Relaxed structures: LiIrBi2O6

In LiIrBi2O6, one Bi atom in 6 (site 2 of 2) was replaced by Si, Ge or Sb. All runs used one cell of 30 atoms, in which the atoms and the lattice relaxed.

Si substituting for Bi (site 2 of 2) in LiIrBi2O6 (R3), 1 in 6, relaxed in r2SCAN:
30
Lattice="2.7481 4.7599 0 2.7481 -4.7599 0 0 0 -13.9694" pbc="T T T"
Li 0 0 -13.825
O 3.577 -2.854 -13.183
O 1.236 -1.67 -13.183
O 3.432 -0.235 -13.183
Bi 2.748 1.587 -12.161
Ir 2.748 -1.587 -11.869
O 2.104 -3.308 -10.839
O 4.561 -1.284 -10.839
O 1.579 -0.168 -10.839
Si 0 0 -10.103
Li 2.748 1.587 -9.238
O 4.075 0.257 -8.764
O 0.933 1.103 -8.764
O 3.237 3.4 -8.764
Bi 2.748 -1.587 -8.074
Ir 0 0 -7.416
O 2.239 -3.141 -6.412
O 4.349 -1.25 -6.412
O 1.657 -0.369 -6.412
Bi 2.748 1.587 -5.683
Li 2.748 -1.587 -4.811
O 3.254 0.137 -3.907
O 1.24 1.873 -3.907
O 3.75 2.749 -3.907
Bi 0 0 -3.218
Ir 2.748 1.587 -2.66
O 1.591 0.363 -1.649
O 4.387 1.196 -1.649
O 2.267 3.201 -1.649
Bi 2.748 -1.587 -0.978

Si substituting for Bi (site 2 of 2) in LiIrBi2O6 (R3), 1 in 6, relaxed in PBEsol:
30
Lattice="2.7415 4.7485 0 2.7415 -4.7485 0 0 0 -13.922" pbc="T T T"
Li 0 0 -13.823
O 3.553 -2.847 -13.138
O 1.241 -1.653 -13.138
O 3.431 -0.248 -13.138
Bi 2.742 1.583 -12.133
Ir 2.742 -1.583 -11.832
O 2.087 -3.282 -10.807
O 4.54 -1.3 -10.807
O 1.598 -0.166 -10.807
Si 0 0 -10.063
Li 2.742 1.583 -9.216
O 4.066 0.262 -8.742
O 0.935 1.096 -8.742
O 3.223 3.391 -8.742
Bi 2.742 -1.583 -8.056
Ir 0 0 -7.392
O 2.243 -3.139 -6.382
O 4.339 -1.237 -6.382
O 1.643 -0.372 -6.382
Bi 2.742 1.583 -5.662
Li 2.742 -1.583 -4.791
O 3.223 0.129 -3.874
O 1.242 1.893 -3.874
O 3.76 2.727 -3.874
Bi 0 0 -3.23
Ir 2.742 1.583 -2.637
O 1.578 0.375 -1.625
O 4.369 1.179 -1.625
O 2.278 3.195 -1.625
Bi 2.742 -1.583 -1.004

Ge substituting for Bi (site 2 of 2) in LiIrBi2O6 (R3), 1 in 6, relaxed in r2SCAN:
30
Lattice="2.7586 4.778 0 2.7586 -4.778 0 0 0 -13.9678" pbc="T T T"
Li 0 0 -13.951
O 3.519 -2.909 -13.203
O 1.239 -1.593 -13.203
O 3.518 -0.276 -13.203
Bi 2.759 1.593 -12.308
Ir 2.759 -1.593 -11.907
O 1.97 -3.218 -10.875
O 4.561 -1.463 -10.875
O 1.745 -0.097 -10.875
Ge 0 0 -10.126
Li 2.759 1.593 -9.301
O 4.063 0.259 -8.701
O 0.951 1.13 -8.701
O 3.261 3.39 -8.701
Bi 2.759 -1.593 -8
Ir 0 0 -7.38
O 2.254 -3.16 -6.364
O 4.369 -1.246 -6.364
O 1.654 -0.371 -6.364
Bi 2.759 1.593 -5.664
Li 2.759 -1.593 -4.775
O 3.257 0.137 -3.881
O 1.249 1.889 -3.881
O 3.77 2.752 -3.881
Bi 0 0 -3.23
Ir 2.759 1.593 -2.641
O 1.591 0.362 -1.634
O 4.408 1.197 -1.634
O 2.277 3.219 -1.634
Bi 2.759 -1.593 -1.023

Ge substituting for Bi (site 2 of 2) in LiIrBi2O6 (R3), 1 in 6, relaxed in PBEsol:
30
Lattice="2.7542 4.7704 0 2.7542 -4.7704 0 0 0 -13.9185" pbc="T T T"
O 3.493 -2.91 -13.155
O 1.242 -1.57 -13.155
O 3.528 -0.291 -13.155
Bi 2.754 1.59 -12.29
Ir 2.754 -1.59 -11.868
O 1.944 -3.176 -10.839
O 4.532 -1.499 -10.839
O 1.786 -0.096 -10.839
Ge 0 0 -10.101
Li 2.754 1.59 -9.283
O 4.057 0.265 -8.666
O 0.955 1.125 -8.666
O 3.251 3.381 -8.666
Bi 2.754 -1.59 -7.978
Ir 0 0 -7.353
O 2.259 -3.161 -6.331
O 4.363 -1.234 -6.331
O 1.641 -0.375 -6.331
Bi 2.754 1.59 -5.648
Li 2.754 -1.59 -4.758
O 3.238 0.132 -3.853
O 1.25 1.9 -3.853
O 3.775 2.738 -3.853
Bi 0 0 -3.238
Ir 2.754 1.59 -2.623
O 1.585 0.372 -1.617
O 4.394 1.187 -1.617
O 2.284 3.212 -1.617
Bi 2.754 -1.59 -1.045
Li 0 0 -0.002

Sb substituting for Bi (site 2 of 2) in LiIrBi2O6 (R3), 1 in 6, relaxed in r2SCAN:
30
Lattice="2.773 4.803 0 2.773 -4.803 0 0 0 -14.1895" pbc="T T T"
O 3.481 -2.945 -13.486
O 1.255 -1.542 -13.486
O 3.583 -0.316 -13.486
Bi 2.773 1.601 -12.677
Ir 2.773 -1.601 -12.171
O 1.91 -3.169 -11.086
O 4.562 -1.565 -11.086
O 1.847 -0.07 -11.086
Sb 0 0 -10.274
Li 2.773 1.601 -9.477
O 4.08 0.296 -8.785
O 0.989 1.122 -8.785
O 3.25 3.385 -8.785
Bi 2.773 -1.601 -7.963
Ir 0 0 -7.441
O 2.282 -3.181 -6.398
O 4.387 -1.236 -6.398
O 1.65 -0.386 -6.398
Bi 2.773 1.601 -5.7
Li 2.773 -1.601 -4.774
O 3.274 0.148 -3.931
O 1.264 1.894 -3.931
O 3.781 2.761 -3.931
Bi 0 0 -3.27
Ir 2.773 1.601 -2.688
O 1.605 0.369 -1.683
O 4.424 1.206 -1.683
O 2.29 3.229 -1.683
Bi 2.773 -1.601 -1.055
Li 0 0 -0.052

Sb substituting for Bi (site 2 of 2) in LiIrBi2O6 (R3), 1 in 6, relaxed in PBEsol:
30
Lattice="2.7859 4.8253 0 2.7859 -4.8253 0 0 0 -13.8713" pbc="T T T"
O 3.377 -3.02 -13.109
O 1.268 -1.415 -13.109
O 3.712 -0.39 -13.109
Bi 2.786 1.608 -12.464
Ir 2.786 -1.608 -11.86
O 1.736 -2.957 -10.851
O 4.479 -1.844 -10.851
O 2.143 -0.025 -10.851
Sb 0 0 -10.176
Li 2.786 1.608 -9.336
O 4.089 0.269 -8.578
O 0.974 1.149 -8.578
O 3.294 3.407 -8.578
Bi 2.786 -1.608 -7.856
Ir 0 0 -7.29
O 2.29 -3.207 -6.271
O 4.418 -1.239 -6.271
O 1.65 -0.38 -6.271
Bi 2.786 1.608 -5.618
Li 2.786 -1.608 -4.674
O 3.294 0.151 -3.831
O 1.269 1.897 -3.831
O 3.794 2.778 -3.831
Bi 0 0 -3.198
Ir 2.786 1.608 -2.607
O 1.625 0.376 -1.599
O 4.434 1.219 -1.599
O 2.299 3.23 -1.599
Bi 2.786 -1.608 -1.042
Li 0 0 -0.016

Sb substituting for Bi (site 2 of 2) in LiIrBi2O6 (R3), 1 in 6, relaxed in HSE06:
30
Lattice="2.7493 4.7619 0 2.7493 -4.7619 0 0 0 -14.7505" pbc="T T T"
Li 0 0 -14.246
O 3.502 -2.929 -13.944
O 1.211 -1.568 -13.944
O 3.535 -0.265 -13.944
Bi 2.749 1.587 -12.979
Ir 2.749 -1.587 -12.622
O 1.95 -3.174 -11.492
O 4.523 -1.486 -11.492
O 1.775 -0.102 -11.492
Sb 0 0 -10.621
Li 2.749 1.587 -9.762
O 4.044 0.272 -9.155
O 0.962 1.124 -9.155
O 3.241 3.366 -9.155
Bi 2.749 -1.587 -8.285
Ir 0 0 -7.798
O 2.184 -3.155 -6.76
O 4.389 -1.293 -6.76
O 1.675 -0.314 -6.76
Bi 2.749 1.587 -5.974
Li 2.749 -1.587 -4.929
O 3.436 0.191 -4.198
O 1.197 1.69 -4.198
O 3.615 2.88 -4.198
Bi 0 0 -3.278
Ir 2.749 1.587 -2.96
O 1.711 0.268 -1.935
O 4.411 1.348 -1.935
O 2.126 3.146 -1.935
Bi 2.749 -1.587 -0.937
